Hexagonal SnNi5 from first principles

This crystal was built from MnNi5 (P-62m) by replacing Mn by Sn.

The geometry is from PBEsol (our DFT code, 420 eV cutoff) under symmetry constraints. Single-point runs followed with HLE17 (VASP). Values from the machine-learned potential PET-OMat-S and r2SCAN (our DFT code) follow a separate relaxation.

Computing times, on virtual CPUs of a shared AMD EPYC server
Method | k-points | One run
PBEsol (our DFT code) | 9×9×9 | 80 s on 1 CPU
HLE17 (VASP) | 9×9×9 | not given
r2SCAN (our DFT code) | 9×9×9 | 78 s on 1 CPU
HSE06 (our DFT code) | 7×7×7 | 2.6 min on 8 CPUs
RPA@PBEsol (VASP) | n/a | not given
PET-OMat-S | n/a | under 1 s on 1 CPU
PBEsol+DMFT (w2dynamics) | 16×16×16 | not given
One run is the wall time to compute the 6-atom cell from scratch, at fixed geometry with those k-points, plus any analysis of its bands, orbitals and charges, which differs between methods. The RPA's time for a cell covers about twenty starts of its program, on the primitive cell and several k-meshes, which count as one run. DMFT's k-points and times are for primitive cells, which can have fewer atoms, and one run covers its bands and all the iterations of its loop.

HLE17 is the meta-GGA TPSS with its exchange raised by a quarter and its correlation halved, for band gaps. The density of states is a broadened average over interpolated bands, and can be 20% or more from the value at the Fermi level itself. The spins were started parallel, and another order may lie lower.

data_SnNi5
_symmetry_space_group_name_H-M 'P-62m'
_symmetry_Int_Tables_number 189
_cell_length_a 4.432
_cell_length_b 4.432
_cell_length_c 4.138
_cell_angle_alpha 90
_cell_angle_beta 90
_cell_angle_gamma 120
loop_
_atom_site_label
_atom_site_fract_x
_atom_site_fract_y
_atom_site_fract_z
Sn1 0 0 0
Ni1 0.3333 0.6667 0
Ni2 0 0.3564 0.5

Formation energy (eV/atom): PBEsol gives −0.109, PET-OMat-S gives −0.075
Spin moment per atom (μB): PBEsol gives 0.06, HLE17 gives 0.07, r2SCAN gives 0.28
Volume per atom (Å³): PBEsol gives 11.73, PET-OMat-S gives 12.21
Bulk modulus (GPa): PBEsol gives 202, PET-OMat-S gives 175
Density of states at E_F (states/eV per atom): PBEsol gives 1.40, HLE17 gives 0.98, r2SCAN gives 1.17
Shear modulus (GPa): PBEsol gives 71, PET-OMat-S gives 57
Debye temperature from elasticity (K): PBEsol gives 397, PET-OMat-S gives 360
Highest phonon at Γ (cm⁻¹): PBEsol gives 282, PET-OMat-S gives 268

It has no band gap in PBEsol, and the states at the Fermi level are mainly Ni d. In VASP, PBEsol gives a spin moment per atom of 0.00 μB. Dynamical mean-field theory (PBEsol+DMFT in w2dynamics; U = 8.5 eV and J = 0.93 eV on Ni d) describes the paramagnet at 600 K. Such results depend on U and J. The paramagnet is a Fermi liquid. It has a mass enhancement of 1.9 and no large unscreened d moment.

At 0 K, PBEsol finds no imaginary vibration at the zone centre, though r2SCAN finds it unstable, with imaginary vibration at the zone centre (down to 160i cm⁻¹). The RPA's numerical error is about 5 meV per atom in a crystal with a clear gap and 15 in one without (40 in a magnetic metal), or at times three times that, so it doesn't resolve smaller differences. Its formation energies count from magnetic elements whose own energies can be 0.1 to 0.2 eV per atom off. In RPA@PBEsol (VASP), at the PBEsol geometry and so with some strain energy, this crystal's formation energy from the elements is −0.080 eV/atom.